Relaxed structures: Co5NiCu4

The amount of Ir in Co5NiCu4 was varied, by putting it in place of one Co atom (site 1 of 5) in cells of 30 and 10 atoms. In each cell the atoms and the lattice relaxed.

Co5NiCu4 (P3m1), spin-polarized, relaxed in r2SCAN (VASP):
{"group": "P3m1", "cell": {"a": 2.481, "c": 20.759}, "sites": [["Co", "1b", "1/3", "2/3", 0.247], ["Co", "1b", "1/3", "2/3", 0.8516], ["Co", "1c", "2/3", "1/3", 0.5524], ["Co", "1c", "2/3", "1/3", 0.7563], ["Co", "1c", "2/3", "1/3", 0.9489], ["Cu", "1b", "1/3", "2/3", 0.4506], ["Cu", "1b", "1/3", "2/3", 0.6543], ["Cu", "1c", "2/3", "1/3", 0.1455], ["Cu", "1c", "2/3", "1/3", 0.3488], ["Ni", "1b", "1/3", "2/3", 0.0446]]}

Ir substituting for Co (site 1 of 5) in Co5NiCu4 (P3m1), 6.67% Ir, spin-polarized, relaxed in r2SCAN (VASP):
{"group": "P31m", "cell": {"a": 4.319, "c": 20.818}, "sites": [["Co", "1a", 0, 0, 0.8511], ["Co", "2b", "1/3", "2/3", 0.247], ["Co", "2b", "1/3", "2/3", 0.8509], ["Co", "3c", 0, 0.3332, 0.7564], ["Co", "3c", 0, 0.3333, 0.5536], ["Co", "3c", 0, 0.3334, 0.9476], ["Cu", "1a", 0, 0, 0.4523], ["Cu", "1a", 0, 0, 0.655], ["Cu", "2b", "1/3", "2/3", 0.4524], ["Cu", "2b", "1/3", "2/3", 0.655], ["Cu", "3c", 0, 0.3339, 0.1428], ["Cu", "3c", 0, 0.334, 0.3515], ["Ir", "1a", 0, 0, 0.247], ["Ni", "1a", 0, 0, 0.0428], ["Ni", "2b", "1/3", "2/3", 0.0427]]}

Ir substituting for Co (site 1 of 5) in Co5NiCu4 (P3m1), 6.67% Ir, spin-polarized, relaxed in PBEsol (VASP):
{"group": "P31m", "cell": {"a": 4.283, "c": 20.561}, "sites": [["Co", "1a", 0, 0, 0.8509], ["Co", "2b", "1/3", "2/3", 0.2471], ["Co", "2b", "1/3", "2/3", 0.8509], ["Co", "3c", 0, 0.3333, 0.5541], ["Co", "3c", 0, 0.3333, 0.9466], ["Co", "3c", 0, 0.3333, 0.7563], ["Cu", "1a", 0, 0, 0.4533], ["Cu", "1a", 0, 0, 0.6549], ["Cu", "2b", "1/3", "2/3", 0.4535], ["Cu", "2b", "1/3", "2/3", 0.6549], ["Cu", "3c", 0, 0.3352, 0.143], ["Cu", "3c", 0, 0.3353, 0.3514], ["Ir", "1a", 0, 0, 0.2471], ["Ni", "1a", 0, 0, 0.0423], ["Ni", "2b", "1/3", "2/3", 0.0423]]}

Ir substituting for Co (site 1 of 5) in Co5NiCu4 (P3m1), 20% Ir, spin-polarized, relaxed in r2SCAN (VASP) (doubtful):
10
Lattice="2.5438 0 0 -1.2719 2.203 0 0 0 20.7485" pbc="T T T"
Ni 0 1.469 0.829
Cu 1.272 0.734 2.882
Ir 0 1.469 5.128
Cu 1.272 0.734 7.375
Cu 0 1.469 9.439
Co 1.272 0.734 11.523
Cu 0 1.469 13.613
Co 1.272 0.734 15.697
Co 0 1.469 17.638
Co 1.272 0.734 19.618

Ir substituting for Co (site 1 of 5) in Co5NiCu4 (P3m1), 20% Ir, spin-polarized, relaxed in PBEsol (VASP):
10
Lattice="2.5267 0 0 -1.2634 2.1882 0 0 0 20.5105" pbc="T T T"
Ni 0 1.459 0.796
Cu 1.263 0.729 2.836
Ir 0 1.459 5.074
Cu 1.263 0.729 7.31
Cu 0 1.459 9.37
Co 1.263 0.729 11.409
Cu 0 1.459 13.453
Co 1.263 0.729 15.51
Co 0 1.459 17.425
Co 1.263 0.729 19.368
